Relaxed structures: MnHgSe2

In MnHgSe2, every Hg atom was replaced by Ca, Zn or Cd. Each began in the structure of MnHgSe2, and the atoms and the lattice relaxed within its symmetry.

MnHgSe2 (R-3m), spin-polarized, relaxed in PBEsol (our DFT code):
{"group": "R-3m", "cell": {"a": 3.354, "c": 26.468}, "sites": [["Hg", "3a", 0, 0, 0], ["Mn", "3b", 0, 0, 0.5], ["Se", "6c", 0, 0, 0.2218]]}

MnHgSe2 (R-3m), spin-polarized, relaxed in optPBE-vdW (VASP):
{"group": "R-3m", "cell": {"a": 3.53, "c": 27.533}, "sites": [["Hg", "3a", 0, 0, 0], ["Mn", "3b", 0, 0, 0.5], ["Se", "6c", 0, 0, 0.2187]]}

MnHgSe2 (R-3m), spin-polarized, relaxed in HSE06 (our DFT code):
{"group": "R-3m", "cell": {"a": 3.592, "c": 27.504}, "sites": [["Hg", "3a", 0, 0, 0], ["Mn", "3b", 0, 0, 0.5], ["Se", "6c", 0, 0, 0.2177]]}

MnHgSe2 (R-3m), spin-polarized, relaxed in LDA (CP2K):
{"group": "R-3m", "cell": {"a": 3.357, "c": 25.468}, "sites": [["Hg", "3a", 0, 0, 0], ["Mn", "3b", 0, 0, 0.5], ["Se", "6c", 0, 0, 0.2234]]}

MnCaSe2 (R-3m), spin-polarized, not the ground state, relaxed in PBEsol (our DFT code):
{"group": "R-3m", "cell": {"a": 3.98, "c": 19.297}, "sites": [["Ca", "3a", 0, 0, 0], ["Mn", "3b", 0, 0, 0.5], ["Se", "6c", 0, 0, 0.2414]]}

MnCaSe2 (R-3m), spin-polarized, not the ground state, relaxed in optPBE-vdW (VASP):
{"group": "R-3m", "cell": {"a": 4.058, "c": 19.682}, "sites": [["Ca", "3a", 0, 0, 0], ["Mn", "3b", 0, 0, 0.5], ["Se", "6c", 0, 0, 0.2423]]}

MnCaSe2 (R-3m), spin-polarized, not the ground state, relaxed in r2SCAN (our DFT code):
{"group": "R-3m", "cell": {"a": 4.033, "c": 19.626}, "sites": [["Ca", "3a", 0, 0, 0], ["Mn", "3b", 0, 0, 0.5], ["Se", "6c", 0, 0, 0.2426]]}

MnCaSe2 (R-3m), spin-polarized, not the ground state, relaxed in HSE06 (our DFT code):
{"group": "R-3m", "cell": {"a": 4.043, "c": 19.684}, "sites": [["Ca", "3a", 0, 0, 0], ["Mn", "3b", 0, 0, 0.5], ["Se", "6c", 0, 0, 0.2428]]}

MnCaSe2 (R-3m), spin-polarized, not the ground state, relaxed in LDA (CP2K):
{"group": "R-3m", "cell": {"a": 3.94, "c": 19.157}, "sites": [["Ca", "3a", 0, 0, 0], ["Mn", "3b", 0, 0, 0.5], ["Se", "6c", 0, 0, 0.2413]]}

MnZnSe2 (R-3m), spin-polarized, not the ground state, relaxed in optPBE-vdW (VASP):
{"group": "R-3m", "cell": {"a": 3.842, "c": 18.87}, "sites": [["Mn", "3b", 0, 0, 0.5], ["Se", "6c", 0, 0, 0.2502], ["Zn", "3a", 0, 0, 0]]}

MnZnSe2 (R-3m), spin-polarized, not the ground state, relaxed in r2SCAN (our DFT code):
{"group": "R-3m", "cell": {"a": 3.804, "c": 18.66}, "sites": [["Mn", "3b", 0, 0, 0.5], ["Se", "6c", 0, 0, 0.252], ["Zn", "3a", 0, 0, 0]]}

MnZnSe2 (R-3m), spin-polarized, not the ground state, relaxed in HSE06 (our DFT code):
{"group": "R-3m", "cell": {"a": 3.819, "c": 18.733}, "sites": [["Mn", "3b", 0, 0, 0.5], ["Se", "6c", 0, 0, 0.2525], ["Zn", "3a", 0, 0, 0]]}

MnZnSe2 (R-3m), spin-polarized, not the ground state, relaxed in LDA (CP2K):
{"group": "R-3m", "cell": {"a": 3.708, "c": 18.294}, "sites": [["Mn", "3b", 0, 0, 0.5], ["Se", "6c", 0, 0, 0.25], ["Zn", "3a", 0, 0, 0]]}

MnCdSe2 (R-3m), spin-polarized, unstable to distortion according to a learned potential, relaxed in PBEsol (our DFT code):
{"group": "R-3m", "cell": {"a": 3.307, "c": 26.143}, "sites": [["Cd", "3a", 0, 0, 0], ["Mn", "3b", 0, 0, 0.5], ["Se", "6c", 0, 0, 0.2234]]}

MnCdSe2 (R-3m), spin-polarized, unstable to distortion according to a learned potential, relaxed in optPBE-vdW (VASP):
{"group": "R-3m", "cell": {"a": 3.51, "c": 26.512}, "sites": [["Cd", "3a", 0, 0, 0], ["Mn", "3b", 0, 0, 0.5], ["Se", "6c", 0, 0, 0.2213]]}

MnCdSe2 (R-3m), held on the lattice of MnHgSe2, spin-polarized, relaxed in PBEsol (our DFT code):
{"group": "R-3m", "cell": {"a": 3.355, "c": 26.466}, "sites": [["Cd", "3a", 0, 0, 0], ["Mn", "3b", 0, 0, 0.5], ["Se", "6c", 0, 0, 0.222]]}

MnCdSe2 (R-3m), held on the lattice of MnHgSe2, spin-polarized, relaxed in optPBE-vdW (VASP):
{"group": "R-3m", "cell": {"a": 3.53, "c": 27.528}, "sites": [["Cd", "3a", 0, 0, 0], ["Mn", "3b", 0, 0, 0.5], ["Se", "6c", 0, 0, 0.219]]}

MnCdSe2 (R-3m), held on the lattice of MnHgSe2, spin-polarized, relaxed in r2SCAN (our DFT code):
{"group": "R-3m", "cell": {"a": 3.545, "c": 26.758}, "sites": [["Cd", "3a", 0, 0, 0], ["Mn", "3b", 0, 0, 0.5], ["Se", "6c", 0, 0, 0.2203]]}

MnCdSe2 (R-3m), held on the lattice of MnHgSe2, spin-polarized, relaxed in HSE06 (our DFT code):
{"group": "R-3m", "cell": {"a": 3.592, "c": 27.505}, "sites": [["Cd", "3a", 0, 0, 0], ["Mn", "3b", 0, 0, 0.5], ["Se", "6c", 0, 0, 0.2192]]}

MnCdSe2 (R-3m), held on the lattice of MnHgSe2, spin-polarized, relaxed in LDA (CP2K):
{"group": "R-3m", "cell": {"a": 3.356, "c": 25.47}, "sites": [["Cd", "3a", 0, 0, 0], ["Mn", "3b", 0, 0, 0.5], ["Se", "6c", 0, 0, 0.2239]]}
